Relaxed structures: BiMn2VO7

Biaxial strain was applied to BiMn2VO7 in the (001) plane. Positive strain is tensile. Indices refer to the conventional cell of the ordered crystal (Cm). The atoms and the rest of the lattice relaxed, so that the only stress is the imposed one.

BiMn2VO7 (Cm), -2% biaxial strain in the (001) plane, spin-polarized, relaxed in PBE (VASP):
{"group": "Cm", "cell": {"a": 7.206, "b": 6.981, "c": 5.467, "beta": 101.17}, "sites": [["Bi", "2a", 0.2626, 0.5, 0.5341], ["Mn", "4b", 0.4443, 0.2558, 0.0797], ["O", "2a", 0.0377, 0, 0.4276], ["O", "2a", 0.4243, 0, 0.2344], ["O", "2a", 0.4522, 0.5, 0.9357], ["O", "4b", 0.2098, 0.2872, 0.1813], ["O", "4b", 0.3661, 0.1844, 0.6818], ["V", "2a", 0.2829, 0, 0.4824]]}

BiMn2VO7 (Cm), -1% biaxial strain in the (001) plane, spin-polarized, relaxed in PBE (VASP):
{"group": "Cm", "cell": {"a": 7.279, "b": 7.052, "c": 5.435, "beta": 101.6}, "sites": [["Bi", "2a", 0.2644, 0.5, 0.5294], ["Mn", "4b", 0.4437, 0.2559, 0.08], ["O", "2a", 0.0398, 0, 0.4302], ["O", "2a", 0.4251, 0, 0.2346], ["O", "2a", 0.4488, 0.5, 0.938], ["O", "4b", 0.2094, 0.2855, 0.1801], ["O", "4b", 0.3662, 0.1837, 0.6822], ["V", "2a", 0.2834, 0, 0.4831]]}

BiMn2VO7 (Cm), +1% biaxial strain in the (001) plane, spin-polarized, relaxed in PBE (VASP):
{"group": "Cm", "cell": {"a": 7.426, "b": 7.194, "c": 5.376, "beta": 102.51}, "sites": [["Bi", "2a", 0.2676, 0.5, 0.5185], ["Mn", "4b", 0.4422, 0.2563, 0.0803], ["O", "2a", 0.0444, 0, 0.4353], ["O", "2a", 0.4264, 0, 0.2359], ["O", "2a", 0.442, 0.5, 0.9422], ["O", "4b", 0.2087, 0.2828, 0.1773], ["O", "4b", 0.3666, 0.1821, 0.6838], ["V", "2a", 0.2848, 0, 0.4853]]}

BiMn2VO7 (Cm), +2% biaxial strain in the (001) plane, spin-polarized, relaxed in PBE (VASP):
{"group": "Cm", "cell": {"a": 7.5, "b": 7.266, "c": 5.349, "beta": 102.97}, "sites": [["Bi", "2a", 0.2691, 0.5, 0.5126], ["Mn", "4b", 0.4414, 0.2566, 0.0803], ["O", "2a", 0.0467, 0, 0.4377], ["O", "2a", 0.4272, 0, 0.2369], ["O", "2a", 0.4384, 0.5, 0.944], ["O", "4b", 0.2084, 0.2814, 0.176], ["O", "4b", 0.3668, 0.1812, 0.6849], ["V", "2a", 0.2855, 0, 0.4865]]}

BiMn2VO7 (Cm), +2% biaxial strain in the (001) plane, other dimensions held, spin-polarized, relaxed in PBE (VASP):
{"group": "Cm", "cell": {"a": 7.5, "b": 7.266, "c": 5.409, "beta": 102.29}, "sites": [["Bi", "2a", 0.2699, 0.5, 0.5123], ["Mn", "4b", 0.442, 0.2575, 0.0809], ["O", "2a", 0.0466, 0, 0.4341], ["O", "2a", 0.4267, 0, 0.2401], ["O", "2a", 0.4401, 0.5, 0.9426], ["O", "4b", 0.2089, 0.2837, 0.1762], ["O", "4b", 0.3645, 0.1812, 0.6842], ["V", "2a", 0.2859, 0, 0.4884]]}
